Relaxed structures: Hf4RuZn3

Films of Hf4RuZn3 with (110) faces were cut to different thicknesses. Each has the bulk's composition, and bare surfaces. The in-plane lattice was held at the bulk's, and all atoms relaxed.

Hf4RuZn3 (P4/mmm), relaxed in PBEsol:
{"group": "P4/mmm", "cell": {"a": 3.236, "c": 13.057}, "sites": [["Hf", "2g", 0, 0, 0.1215], ["Hf", "2g", 0, 0, 0.3744], ["Ru", "1c", 0.5, 0.5, 0], ["Zn", "1d", 0.5, 0.5, 0.5], ["Zn", "2h", 0.5, 0.5, 0.2496]]}

The (110) surface of Hf4RuZn3 (P4/mmm), 4.6 Å film, relaxed in r2SCAN:
16
Lattice="13.1828 0 0 0 4.6007 0 0 0 15.2929" pbc="T T F"
Zn 6.591 0 6.375
Zn 3.301 0 6.544
Zn 9.882 0 6.544
Hf 1.523 2.3 6.51
Hf 5.018 2.3 6.482
Hf 8.165 2.3 6.482
Hf 11.66 2.3 6.51
Ru 0 0 6.66
Ru 0 2.3 8.633
Zn 3.301 2.3 8.749
Zn 9.882 2.3 8.749
Hf 1.523 0 8.783
Hf 5.018 0 8.811
Hf 8.165 0 8.811
Hf 11.66 0 8.783
Zn 6.591 2.3 8.918

The (110) surface of Hf4RuZn3 (P4/mmm), 4.6 Å film, relaxed in PBEsol:
16
Lattice="13.0432 0 0 0 4.578 0 0 0 15.2929" pbc="T T F"
Zn 6.522 0 6.162
Zn 3.274 0 6.514
Zn 9.769 0 6.514
Hf 1.506 2.289 6.528
Hf 11.537 2.289 6.528
Hf 5.009 2.289 6.593
Hf 8.034 2.289 6.593
Ru 0 0 6.661
Ru 0 2.289 8.632
Hf 5.009 0 8.7
Hf 8.034 0 8.7
Hf 1.506 0 8.765
Hf 11.537 0 8.765
Zn 3.274 2.289 8.779
Zn 9.769 2.289 8.779
Zn 6.522 2.289 9.131

The (110) surface of Hf4RuZn3 (P4/mmm), 6.9 Å film, relaxed in r2SCAN:
24
Lattice="13.1828 0 0 0 4.6007 0 0 0 17.5859" pbc="T T F"
Zn 6.591 0 6.388
Hf 1.49 2.3 6.435
Hf 11.693 2.3 6.435
Zn 3.27 0 6.454
Zn 9.913 0 6.454
Hf 4.93 2.3 6.581
Hf 8.252 2.3 6.581
Ru 0 0 6.655
Hf 1.566 0 8.793
Hf 4.915 0 8.793
Hf 8.268 0 8.793
Hf 11.616 0 8.793
Ru 0 2.3 8.793
Zn 3.157 2.3 8.793
Zn 6.591 2.3 8.793
Zn 10.026 2.3 8.793
Ru 0 0 10.931
Hf 4.93 2.3 11.005
Hf 8.252 2.3 11.005
Zn 3.27 0 11.132
Zn 9.913 0 11.132
Zn 6.591 0 11.198
Hf 1.49 2.3 11.15
Hf 11.693 2.3 11.15

The (110) surface of Hf4RuZn3 (P4/mmm), 6.9 Å film, relaxed in PBEsol:
24
Lattice="13.0432 0 0 0 4.578 0 0 0 17.5859" pbc="T T F"
Zn 3.224 0 6.436
Zn 6.522 0 6.413
Zn 9.82 0 6.436
Hf 1.478 2.289 6.461
Hf 11.565 2.289 6.461
Hf 4.851 2.289 6.641
Hf 8.192 2.289 6.641
Ru 0 0 6.666
Hf 1.565 0 8.793
Hf 4.859 0 8.793
Hf 8.184 0 8.793
Hf 11.479 0 8.793
Ru 0 2.289 8.793
Zn 3.104 2.289 8.793
Zn 6.522 2.289 8.793
Zn 9.939 2.289 8.793
Ru 0 0 10.92
Hf 4.851 2.289 10.944
Hf 8.192 2.289 10.944
Hf 1.478 2.289 11.125
Hf 11.565 2.289 11.125
Zn 3.224 0 11.15
Zn 6.522 0 11.173
Zn 9.82 0 11.15

The (110) surface of Hf4RuZn3 (P4/mmm), 9.2 Å film, relaxed in r2SCAN:
32
Lattice="13.1828 0 0 0 4.6007 0 0 0 19.8788" pbc="T T F"
Zn 6.591 0 6.351
Hf 1.489 2.3 6.44
Hf 11.694 2.3 6.44
Zn 3.305 0 6.46
Zn 9.878 0 6.46
Hf 4.978 2.3 6.521
Hf 8.205 2.3 6.521
Ru 0 0 6.652
Hf 1.579 0 8.755
Hf 4.92 0 8.785
Hf 8.263 0 8.785
Hf 11.604 0 8.755
Ru 0 2.3 8.791
Zn 3.229 2.3 8.776
Zn 6.591 2.3 8.836
Zn 9.954 2.3 8.776
Zn 6.591 0 11.043
Ru 0 0 11.088
Zn 3.229 0 11.102
Zn 9.954 0 11.102
Hf 1.579 2.3 11.124
Hf 4.92 2.3 11.094
Hf 8.263 2.3 11.094
Hf 11.604 2.3 11.124
Ru 0 2.3 13.227
Hf 1.489 0 13.439
Hf 4.978 0 13.358
Hf 8.205 0 13.358
Hf 11.694 0 13.439
Zn 3.305 2.3 13.419
Zn 9.878 2.3 13.419
Zn 6.591 2.3 13.528

The (110) surface of Hf4RuZn3 (P4/mmm), 9.2 Å film, relaxed in PBEsol:
32
Lattice="13.0432 0 0 0 4.578 0 0 0 19.8788" pbc="T T F"
Zn 6.522 0 6.375
Zn 3.267 0 6.459
Zn 9.776 0 6.459
Hf 1.481 2.289 6.479
Hf 11.562 2.289 6.479
Hf 4.91 2.289 6.562
Hf 8.133 2.289 6.562
Ru 0 0 6.664
Hf 1.571 0 8.763
Hf 4.871 0 8.79
Hf 8.172 0 8.79
Hf 11.472 0 8.763
Ru 0 2.289 8.799
Zn 3.198 2.289 8.794
Zn 6.522 2.289 8.846
Zn 9.845 2.289 8.794
Zn 6.522 0 11.033
Ru 0 0 11.08
Zn 3.198 0 11.085
Zn 9.845 0 11.085
Hf 1.571 2.289 11.116
Hf 4.871 2.289 11.088
Hf 8.172 2.289 11.088
Hf 11.472 2.289 11.116
Ru 0 2.289 13.215
Hf 4.91 0 13.317
Hf 8.133 0 13.317
Hf 1.481 0 13.399
Hf 11.562 0 13.399
Zn 3.267 2.289 13.42
Zn 9.776 2.289 13.42
Zn 6.522 2.289 13.503

The (110) surface of Hf4RuZn3 (P4/mmm), 11.5 Å film, relaxed in r2SCAN:
40
Lattice="13.1828 0 0 0 4.6007 0 0 0 22.1718" pbc="T T F"
Zn 6.591 0 6.317
Hf 1.486 2.3 6.435
Hf 11.697 2.3 6.435
Zn 3.3 0 6.452
Zn 9.882 0 6.452
Hf 4.983 2.3 6.502
Hf 8.2 2.3 6.502
Ru 0 0 6.656
Hf 1.587 0 8.759
Hf 4.94 0 8.758
Hf 8.243 0 8.758
Hf 11.596 0 8.759
Ru 0 2.3 8.798
Zn 3.248 2.3 8.758
Zn 6.591 2.3 8.826
Zn 9.934 2.3 8.758
Ru 0 0 11.086
Zn 3.267 0 11.086
Zn 6.591 0 11.086
Zn 9.915 0 11.086
Hf 1.587 2.3 11.086
Hf 4.903 2.3 11.086
Hf 8.28 2.3 11.086
Hf 11.596 2.3 11.086
Zn 6.591 2.3 13.346
Hf 1.587 0 13.413
Hf 4.94 0 13.414
Hf 8.243 0 13.414
Hf 11.596 0 13.413
Ru 0 2.3 13.374
Zn 3.248 2.3 13.414
Zn 9.934 2.3 13.414
Ru 0 0 15.516
Zn 3.3 0 15.72
Zn 9.882 0 15.72
Hf 1.486 2.3 15.736
Hf 4.983 2.3 15.669
Hf 8.2 2.3 15.669
Hf 11.697 2.3 15.736
Zn 6.591 0 15.854

The (110) surface of Hf4RuZn3 (P4/mmm), 11.5 Å film, relaxed in PBEsol:
40
Lattice="13.0432 0 0 0 4.578 0 0 0 22.1718" pbc="T T F"
Zn 6.522 0 6.31
Zn 3.266 0 6.46
Zn 9.778 0 6.46
Hf 1.479 2.289 6.486
Hf 4.932 2.289 6.548
Hf 8.111 2.289 6.548
Hf 11.565 2.289 6.486
Ru 0 0 6.675
Hf 1.58 0 8.776
Hf 4.894 0 8.762
Hf 8.149 0 8.762
Hf 11.463 0 8.776
Ru 0 2.289 8.805
Zn 3.22 2.289 8.782
Zn 9.823 2.289 8.782
Zn 6.522 2.289 8.85
Ru 0 0 11.086
Zn 3.243 0 11.086
Zn 6.522 0 11.086
Zn 9.8 0 11.086
Hf 1.568 2.289 11.086
Hf 4.851 2.289 11.086
Hf 8.192 2.289 11.086
Hf 11.475 2.289 11.086
Zn 6.522 2.289 13.321
Hf 1.58 0 13.395
Hf 4.894 0 13.41
Hf 8.149 0 13.41
Hf 11.463 0 13.395
Ru 0 2.289 13.367
Zn 3.22 2.289 13.39
Zn 9.823 2.289 13.39
Ru 0 0 15.496
Hf 4.932 2.289 15.624
Hf 8.111 2.289 15.624
Zn 3.266 0 15.711
Zn 9.778 0 15.711
Hf 1.479 2.289 15.686
Hf 11.565 2.289 15.686
Zn 6.522 0 15.862
